Relaxed structures: TaAu

Films of TaAu were cut with (110) or (101) faces. Each has the bulk's composition, and bare surfaces. Indices refer to the conventional cell of the ordered crystal (P4/mmm). On the cubic axes of the simpler crystal in which Ta and Au aren't told apart, (110) is of the type {100} and (101) is of the type {111}. The in-plane lattice was held at the bulk's, and all atoms relaxed.

TaAu (P4/mmm), relaxed in rMS-RPBEl (VASP):
{"group": "P4/mmm", "cell": {"a": 2.877, "c": 4.128}, "sites": [["Au", "1d", 0.5, 0.5, 0.5], ["Ta", "1a", 0, 0, 0]]}

TaAu (P4/mmm), relaxed in r2SCAN+D3(BJ) (our DFT code):
{"group": "P4/mmm", "cell": {"a": 2.871, "c": 4.14}, "sites": [["Au", "1d", 0.5, 0.5, 0.5], ["Ta", "1a", 0, 0, 0]]}

The (110) surface of TaAu (P4/mmm), 12.2 Å film, relaxed in r2SCAN (our DFT code):
12
Lattice="4.1586 0 0 0 4.0796 0 0 0 23.1406" pbc="T T F"
Au 2.079 0 6.513
Ta 0 2.04 6.614
Ta 0 0 8.492
Au 2.079 2.04 8.547
Ta 0 2.04 10.548
Au 2.079 0 10.572
Ta 0 0 12.593
Au 2.079 2.04 12.569
Au 2.079 0 14.593
Ta 0 2.04 14.648
Ta 0 0 16.526
Au 2.079 2.04 16.628

The (110) surface of TaAu (P4/mmm), 12.2 Å film, relaxed in PBEsol (our DFT code):
12
Lattice="4.1275 0 0 0 4.0562 0 0 0 23.1406" pbc="T T F"
Au 2.064 0 6.544
Ta 0 2.028 6.638
Ta 0 0 8.514
Au 2.064 2.028 8.563
Ta 0 2.028 10.547
Au 2.064 0 10.583
Ta 0 0 12.593
Au 2.064 2.028 12.558
Au 2.064 0 14.577
Ta 0 2.028 14.627
Ta 0 0 16.503
Au 2.064 2.028 16.597

The (110) surface of TaAu (P4/mmm), 12.2 Å film, relaxed in rMS-RPBEl (VASP):
12
Lattice="4.1287 0 0 0 4.0683 0 0 0 23.1406" pbc="T T F"
Au 2.064 0 6.526
Ta 0 2.034 6.624
Ta 0 0 8.503
Au 2.064 2.034 8.546
Ta 0 2.034 10.543
Au 2.064 0 10.578
Ta 0 0 12.597
Au 2.064 2.034 12.563
Au 2.064 0 14.595
Ta 0 2.034 14.638
Ta 0 0 16.517
Au 2.064 2.034 16.615

The (110) surface of TaAu (P4/mmm), 12.2 Å film, relaxed in r2SCAN+D3(BJ) (our DFT code):
12
Lattice="4.1398 0 0 0 4.0602 0 0 0 23.1406" pbc="T T F"
Au 2.07 0 6.515
Ta 0 2.03 6.611
Ta 0 0 8.498
Au 2.07 2.03 8.556
Au 2.07 0 10.574
Ta 0 2.03 10.551
Ta 0 0 12.59
Au 2.07 2.03 12.566
Au 2.07 0 14.584
Ta 0 2.03 14.643
Ta 0 0 16.529
Au 2.07 2.03 16.626

The (101) surface of TaAu (P4/mmm), 11.8 Å film, relaxed in r2SCAN (our DFT code):
10
Lattice="5.0612 0 0 0 2.8847 0 0 0 22.4214" pbc="T T F"
Au 0.872 1.442 6.441
Ta 3.355 0 6.604
Ta 1.747 0 8.821
Au 4.276 1.442 8.877
Ta 0.117 0 11.211
Au 2.647 1.442 11.211
Au 1.018 1.442 13.545
Ta 3.548 0 13.6
Ta 1.939 0 15.817
Au 4.423 1.442 15.98

The (101) surface of TaAu (P4/mmm), 11.8 Å film, relaxed in PBEsol (our DFT code):
10
Lattice="5.0262 0 0 0 2.8682 0 0 0 22.4214" pbc="T T F"
Au 0.874 1.434 6.484
Ta 3.338 0 6.629
Ta 1.734 0 8.839
Au 4.247 1.434 8.891
Ta 0.116 0 11.211
Au 2.629 1.434 11.211
Au 1.011 1.434 13.53
Ta 3.524 0 13.582
Ta 1.92 0 15.793
Au 4.384 1.434 15.938

The (101) surface of TaAu (P4/mmm), 11.8 Å film, relaxed in rMS-RPBEl (VASP):
10
Lattice="5.032 0 0 0 2.8767 0 0 0 22.4214" pbc="T T F"
Au 0.884 1.438 6.465
Ta 3.352 0 6.627
Ta 1.739 0 8.835
Au 4.253 1.438 8.886
Ta 0.116 0 11.211
Au 2.632 1.438 11.211
Au 1.011 1.438 13.536
Ta 3.525 0 13.587
Ta 1.912 0 15.795
Au 4.381 1.438 15.956

The (101) surface of TaAu (P4/mmm), 11.8 Å film, relaxed in r2SCAN+D3(BJ) (our DFT code):
10
Lattice="5.0379 0 0 0 2.871 0 0 0 22.4214" pbc="T T F"
Au 0.867 1.436 6.448
Ta 3.342 0 6.609
Ta 1.74 0 8.828
Au 4.258 1.436 8.884
Ta 0.116 0 11.211
Au 2.635 1.436 11.211
Au 1.012 1.436 13.537
Ta 3.531 0 13.593
Ta 1.928 0 15.812
Au 4.403 1.436 15.973
